Relaxed structures: Pt2CuGa

One point defect at a time was put into Pt2CuGa: Cu vacancy; Ga vacancy; Pt vacancy. The perfect cell has 32 atoms. Its lattice was held, and the atoms relaxed.

Pt2CuGa (I4/mmm), relaxed in PBEsol:
{"group": "I4/mmm", "cell": {"a": 3.972, "c": 6.977}, "sites": [["Cu", "2a", 0, 0, 0], ["Ga", "2b", 0, 0, 0.5], ["Pt", "4d", 0, 0.5, 0.25]]}

Pt2CuGa (I4/mmm), relaxed in r2SCAN+SOC:
{"group": "I4/mmm", "cell": {"a": 3.989, "c": 6.994}, "sites": [["Cu", "2a", 0, 0, 0], ["Ga", "2b", 0, 0, 0.5], ["Pt", "4d", 0, 0.5, 0.25]]}

A neutral Cu vacancy in Pt2CuGa (I4/mmm), 32-atom cell, relaxed in r2SCAN:
{"group": "I4/mmm", "cell": {"a": 7.997, "c": 13.939}, "sites": [["Cu", "2b", 0, 0, 0.5], ["Cu", "4c", 0, 0.5, 0], ["Cu", "8f", 0.25, 0.25, 0.25], ["Ga", "4d", 0, 0.5, 0.25], ["Ga", "4e", 0, 0, 0.2483], ["Ga", "8h", 0.2445, 0.2445, 0], ["Pt", "16n", 0, 0.2491, 0.1243], ["Pt", "16n", 0, 0.2498, 0.3756]]}

A neutral Cu vacancy in Pt2CuGa (I4/mmm), 32-atom cell, relaxed in PBEsol:
{"group": "I4/mmm", "cell": {"a": 7.943, "c": 13.955}, "sites": [["Cu", "2b", 0, 0, 0.5], ["Cu", "4c", 0, 0.5, 0], ["Cu", "8f", 0.25, 0.25, 0.25], ["Ga", "4d", 0, 0.5, 0.25], ["Ga", "4e", 0, 0, 0.2486], ["Ga", "8h", 0.2444, 0.2444, 0], ["Pt", "16n", 0, 0.2491, 0.1244], ["Pt", "16n", 0, 0.2498, 0.3757]]}

A neutral Cu vacancy in Pt2CuGa (I4/mmm), 32-atom cell, relaxed in r2SCAN+SOC:
{"group": "I4/mmm", "cell": {"a": 7.978, "c": 13.988}, "sites": [["Cu", "2b", 0, 0, 0.5], ["Cu", "4c", 0, 0.5, 0], ["Cu", "8f", 0.25, 0.25, 0.25], ["Ga", "4d", 0, 0.5, 0.25], ["Ga", "4e", 0, 0, 0.2484], ["Ga", "8h", 0.2443, 0.2443, 0], ["Pt", "16n", 0, 0.2491, 0.1243], ["Pt", "16n", 0, 0.2498, 0.3757]]}

A neutral Ga vacancy in Pt2CuGa (I4/mmm), 32-atom cell, relaxed in r2SCAN:
{"group": "I4/mmm", "cell": {"a": 7.997, "c": 13.939}, "sites": [["Cu", "4d", 0, 0.5, 0.25], ["Cu", "4e", 0, 0, 0.2491], ["Cu", "8h", 0.2404, 0.2404, 0.5], ["Ga", "2a", 0, 0, 0], ["Ga", "4c", 0, 0.5, 0], ["Ga", "8f", 0.25, 0.25, 0.25], ["Pt", "16n", 0, 0.2477, 0.3734], ["Pt", "16n", 0, 0.25, 0.1222]]}

A neutral Ga vacancy in Pt2CuGa (I4/mmm), 32-atom cell, relaxed in PBEsol:
{"group": "I4/mmm", "cell": {"a": 7.943, "c": 13.955}, "sites": [["Cu", "4d", 0, 0.5, 0.25], ["Cu", "4e", 0, 0, 0.2493], ["Cu", "8h", 0.2414, 0.2414, 0.5], ["Ga", "2a", 0, 0, 0], ["Ga", "4c", 0, 0.5, 0], ["Ga", "8f", 0.25, 0.25, 0.25], ["Pt", "16n", 0, 0.2474, 0.3741], ["Pt", "16n", 0, 0.2501, 0.1225]]}

A neutral Ga vacancy in Pt2CuGa (I4/mmm), 32-atom cell, relaxed in r2SCAN+SOC:
{"group": "I4/mmm", "cell": {"a": 7.978, "c": 13.988}, "sites": [["Cu", "4d", 0, 0.5, 0.25], ["Cu", "4e", 0, 0, 0.249], ["Cu", "8h", 0.2403, 0.2403, 0.5], ["Ga", "2a", 0, 0, 0], ["Ga", "4c", 0, 0.5, 0], ["Ga", "8f", 0.25, 0.25, 0.25], ["Pt", "16n", 0, 0.2475, 0.3734], ["Pt", "16n", 0, 0.2501, 0.1222]]}

A neutral Pt vacancy in Pt2CuGa (I4/mmm), 32-atom cell, relaxed in r2SCAN:
{"group": "I-4m2", "cell": {"a": 7.997, "c": 13.939}, "sites": [["Cu", "8i", 0, 0.2496, 0.6257], ["Cu", "8i", 0, 0.2593, 0.1279], ["Ga", "8i", 0, 0.249, 0.8752], ["Ga", "8i", 0, 0.2535, 0.3723], ["Pt", "2a", 0, 0, 0], ["Pt", "2b", 0, 0, 0.5], ["Pt", "2d", 0, 0.5, 0.75], ["Pt", "4e", 0, 0, 0.2476], ["Pt", "4f", 0, 0.5, 0.0008], ["Pt", "8g", 0.2495, 0.2495, 0], ["Pt", "8h", 0.2465, 0.2535, 0.25]]}

A neutral Pt vacancy in Pt2CuGa (I4/mmm), 32-atom cell, relaxed in PBEsol:
{"group": "I-4m2", "cell": {"a": 7.943, "c": 13.955}, "sites": [["Cu", "8i", 0, 0.249, 0.6257], ["Cu", "8i", 0, 0.259, 0.1275], ["Ga", "8i", 0, 0.2489, 0.8751], ["Ga", "8i", 0, 0.2547, 0.3721], ["Pt", "2a", 0, 0, 0], ["Pt", "2b", 0, 0, 0.5], ["Pt", "2d", 0, 0.5, 0.75], ["Pt", "4e", 0, 0, 0.2477], ["Pt", "4f", 0, 0.5, 0.5], ["Pt", "8g", 0.2497, 0.2497, 0], ["Pt", "8h", 0.2468, 0.2532, 0.25]]}

A neutral Pt vacancy in Pt2CuGa (I4/mmm), 32-atom cell, relaxed in r2SCAN+SOC:
{"group": "I-4m2", "cell": {"a": 7.978, "c": 13.988}, "sites": [["Cu", "8i", 0, 0.2495, 0.6256], ["Cu", "8i", 0, 0.2591, 0.1279], ["Ga", "8i", 0, 0.249, 0.8752], ["Ga", "8i", 0, 0.2537, 0.3722], ["Pt", "2a", 0, 0, 0], ["Pt", "2b", 0, 0, 0.5], ["Pt", "2d", 0, 0.5, 0.75], ["Pt", "4e", 0, 0, 0.2477], ["Pt", "4f", 0, 0.5, 0.0009], ["Pt", "8g", 0.2496, 0.2496, 0], ["Pt", "8h", 0.2468, 0.2532, 0.25]]}
